Relaxed structures: Co4ZnGa3

Films of Co4ZnGa3 with (110) faces were cut to different thicknesses. Each has the bulk's composition, and bare surfaces. The in-plane lattice was held at the bulk's, and all atoms relaxed.

The (110) surface of Co4ZnGa3 (P4/mmm), 4.0 Å film, spin-polarized, relaxed in PBEsol:
16
Lattice="11.331 0 0 0 4.0117 0 0 0 15.0058" pbc="T T F"
Ga 3.097 0 6.063
Ga 5.666 0 6.127
Ga 8.234 0 6.063
Zn 0 0 6.573
Co 4.395 2.006 6.654
Co 6.936 2.006 6.654
Co 1.879 2.006 6.887
Co 9.452 2.006 6.887
Co 1.879 0 8.119
Co 9.452 0 8.119
Co 4.395 0 8.352
Co 6.936 0 8.352
Zn 0 2.006 8.433
Ga 3.097 2.006 8.943
Ga 5.666 2.006 8.878
Ga 8.234 2.006 8.943

The (110) surface of Co4ZnGa3 (P4/mmm), 4.0 Å film, spin-polarized, relaxed in r2SCAN (doubtful):
16
Lattice="11.3508 0 0 0 4.0196 0 0 0 15.0058" pbc="T T F"
Ga 3.092 0 5.942
Ga 8.259 0 5.942
Ga 5.675 0 6.018
Zn 0 0 6.701
Co 4.412 2.01 6.653
Co 6.939 2.01 6.653
Co 2.014 2.01 6.869
Co 9.337 2.01 6.869
Co 2.014 0 8.137
Co 9.337 0 8.137
Zn 0 2.01 8.305
Co 4.412 0 8.353
Co 6.939 0 8.353
Ga 5.675 2.01 8.988
Ga 3.092 2.01 9.064
Ga 8.259 2.01 9.064

The (110) surface of Co4ZnGa3 (P4/mmm), 6.0 Å film, spin-polarized, relaxed in PBEsol:
24
Lattice="11.331 0 0 0 4.0117 0 0 0 17.0117" pbc="T T F"
Ga 2.842 0 6.341
Ga 5.666 0 6.327
Ga 8.489 0 6.341
Zn 0 0 6.454
Co 1.488 2.006 6.61
Co 4.27 2.006 6.573
Co 7.062 2.006 6.573
Co 9.843 2.006 6.61
Co 1.476 0 8.506
Co 4.271 0 8.506
Co 7.06 0 8.506
Co 9.855 0 8.506
Zn 0 2.006 8.506
Ga 2.873 2.006 8.506
Ga 5.666 2.006 8.506
Ga 8.458 2.006 8.506
Co 1.488 2.006 10.402
Co 4.27 2.006 10.438
Co 7.062 2.006 10.438
Co 9.843 2.006 10.402
Zn 0 0 10.557
Ga 2.842 0 10.671
Ga 5.666 0 10.685
Ga 8.489 0 10.671

The (110) surface of Co4ZnGa3 (P4/mmm), 6.0 Å film, spin-polarized, relaxed in r2SCAN (doubtful):
24
Lattice="11.3508 0 0 0 4.0196 0 0 0 17.0117" pbc="T T F"
Ga 2.93 0 6.335
Ga 5.675 0 6.329
Ga 8.421 0 6.335
Zn 0 0 6.455
Co 4.315 2.01 6.488
Co 7.036 2.01 6.488
Co 1.503 2.01 6.602
Co 9.847 2.01 6.602
Co 1.523 0 8.506
Co 4.313 0 8.506
Co 7.038 0 8.506
Co 9.828 0 8.506
Zn 0 2.01 8.506
Ga 3.003 2.01 8.506
Ga 5.675 2.01 8.506
Ga 8.348 2.01 8.506
Co 1.503 2.01 10.409
Co 9.847 2.01 10.409
Co 4.315 2.01 10.524
Co 7.036 2.01 10.524
Zn 0 0 10.556
Ga 2.93 0 10.677
Ga 5.675 0 10.682
Ga 8.421 0 10.677

The (110) surface of Co4ZnGa3 (P4/mmm), 8.0 Å film, spin-polarized, relaxed in PBEsol:
32
Lattice="11.331 0 0 0 4.0117 0 0 0 19.0175" pbc="T T F"
Ga 2.847 0 6.307
Ga 5.666 0 6.294
Ga 8.484 0 6.307
Zn 0 0 6.397
Co 1.479 2.006 6.637
Co 4.258 2.006 6.607
Co 7.073 2.006 6.607
Co 9.852 2.006 6.637
Co 1.464 0 8.441
Co 9.867 0 8.441
Co 4.267 0 8.486
Co 7.064 0 8.486
Ga 5.666 2.006 8.527
Zn 0 2.006 8.58
Ga 2.841 2.006 8.558
Ga 8.49 2.006 8.558
Zn 0 0 10.437
Ga 2.841 0 10.459
Ga 5.666 0 10.491
Ga 8.49 0 10.459
Co 4.267 2.006 10.531
Co 7.064 2.006 10.531
Co 1.464 2.006 10.577
Co 9.867 2.006 10.577
Co 1.479 0 12.381
Co 4.258 0 12.41
Co 7.073 0 12.41
Co 9.852 0 12.381
Zn 0 2.006 12.621
Ga 2.847 2.006 12.711
Ga 5.666 2.006 12.724
Ga 8.484 2.006 12.711

The (110) surface of Co4ZnGa3 (P4/mmm), 10.0 Å film, relaxed in PBEsol:
40
Lattice="11.331 0 0 0 4.0117 0 0 0 21.0233" pbc="T T F"
Ga 2.83 0 6.33
Ga 5.666 0 6.312
Ga 8.501 0 6.33
Zn 0 0 6.423
Co 1.476 2.006 6.612
Co 4.264 2.006 6.602
Co 7.067 2.006 6.602
Co 9.855 2.006 6.612
Co 1.46 0 8.487
Co 4.258 0 8.523
Co 7.073 0 8.523
Co 9.871 0 8.487
Zn 0 2.006 8.53
Ga 2.831 2.006 8.522
Ga 5.666 2.006 8.507
Ga 8.5 2.006 8.522
Zn 0 0 10.512
Ga 2.803 0 10.512
Ga 5.666 0 10.512
Ga 8.528 0 10.512
Co 1.452 2.006 10.512
Co 4.262 2.006 10.512
Co 7.069 2.006 10.512
Co 9.879 2.006 10.512
Co 1.46 0 12.537
Co 4.258 0 12.5
Co 7.073 0 12.5
Co 9.871 0 12.537
Zn 0 2.006 12.493
Ga 2.831 2.006 12.501
Ga 5.666 2.006 12.516
Ga 8.5 2.006 12.501
Co 1.476 2.006 14.412
Co 4.264 2.006 14.421
Co 7.067 2.006 14.421
Co 9.855 2.006 14.412
Zn 0 0 14.6
Ga 2.83 0 14.694
Ga 5.666 0 14.712
Ga 8.501 0 14.694

The (110) surface of Co4ZnGa3 (P4/mmm), 10.0 Å film, relaxed in r2SCAN:
40
Lattice="11.3508 0 0 0 4.0196 0 0 0 21.0233" pbc="T T F"
Ga 2.84 0 6.33
Ga 5.675 0 6.311
Ga 8.511 0 6.33
Zn 0 0 6.431
Co 1.481 2.01 6.596
Co 4.276 2.01 6.597
Co 7.075 2.01 6.597
Co 9.87 2.01 6.596
Co 1.466 0 8.49
Co 4.265 0 8.523
Co 7.086 0 8.523
Co 9.885 0 8.49
Zn 0 2.01 8.52
Ga 2.834 2.01 8.512
Ga 5.675 2.01 8.502
Ga 8.517 2.01 8.512
Zn 0 0 10.512
Ga 2.809 0 10.512
Ga 5.675 0 10.512
Ga 8.542 0 10.512
Co 1.458 2.01 10.512
Co 4.268 2.01 10.512
Co 7.083 2.01 10.512
Co 9.892 2.01 10.512
Co 1.466 0 12.533
Co 4.265 0 12.5
Co 7.086 0 12.5
Co 9.885 0 12.533
Zn 0 2.01 12.503
Ga 2.834 2.01 12.512
Ga 5.675 2.01 12.521
Ga 8.517 2.01 12.512
Co 1.481 2.01 14.428
Co 4.276 2.01 14.427
Co 7.075 2.01 14.427
Co 9.87 2.01 14.428
Zn 0 0 14.592
Ga 2.84 0 14.693
Ga 5.675 0 14.713
Ga 8.511 0 14.693
